Crystal record: Zr4RuRh3 (Amm2)

This crystal was built from ZrRh (Cmcm) by replacing 25% of the Rh by Ru in an ordered pattern.

How was it computed?
The DFT code relaxed the cell in r2SCAN, with the DFT code's soft PAW datasets, plane waves to 500 eV, Gaussian smearing of 0.1 eV. A copy was also relaxed with the hybrid HSE06, PBEsol and the machine-learned potential PET-OMAD-S.

Computing times, on virtual CPUs of a shared AMD EPYC server
Method | k-points | One run
r2SCAN | 10×8×10 | 2.4 min on 1 CPU
PBEsol | 10×8×10 | 1.7 min on 1 CPU
r2SCAN+rVV10 | 10×8×10 | 88 s on 4 CPUs
HSE06 | 8×7×8 | 2 min on 8 CPUs
PET-OMAD-S | n/a | under 1 s on 1 CPU
One run is the wall time to compute the 8-atom cell from scratch, at fixed geometry with those k-points, plus any analysis of its bands, orbitals and charges, which differs between methods.

HSE06 tends to make a metal's bands too wide and its moments too large, so a GGA is often nearer to measurement. The density of states is a broadened average over interpolated bands, and can be 20% or more from the value at the Fermi level itself.

What does the calculation predict?
Property | r2SCAN | HSE06 | PBEsol | PET-OMAD-S
Formation energy (eV/atom) | −0.831 | −0.979 | −0.748 | −0.752
Volume per atom (Å³) | 17.91 | 17.71 | 17.48 | 17.44
Bulk modulus (GPa) | 177 | n/a | 182 | 168
Density of states within 0.4 eV of E_F (states/eV per atom) | 0.44 | 0.34 | 0.51 | n/a
Shear modulus (GPa) | 63 | n/a | n/a | 54
Debye temperature from elasticity (K) | 339 | n/a | n/a | 313

It has no band gap in r2SCAN, and the states at the Fermi level are mainly Zr d and Rh d. It has none in HSE06 either.

What is known of its stability?
At 0 K, PBEsol finds no imaginary vibration at the zone centre.

Where are the atoms?
The crystal is orthorhombic (Amm2). Its primitive cell in fractional coordinates:
a, b, c = 3.299, 4.423, 9.955 Å; α, β, γ = 90°, 80.46°, 90°
Zr 0.0599 0.75 0.8802
Zr 0.9391 0.25 0.1218
Zr 0.8076 0.75 0.3848
Zr 0.1938 0.25 0.6123
Ru 0.442 0.75 0.116
Rh 0.5587 0.25 0.8825
Rh 0.6688 0.75 0.6625
Rh 0.33 0.25 0.3399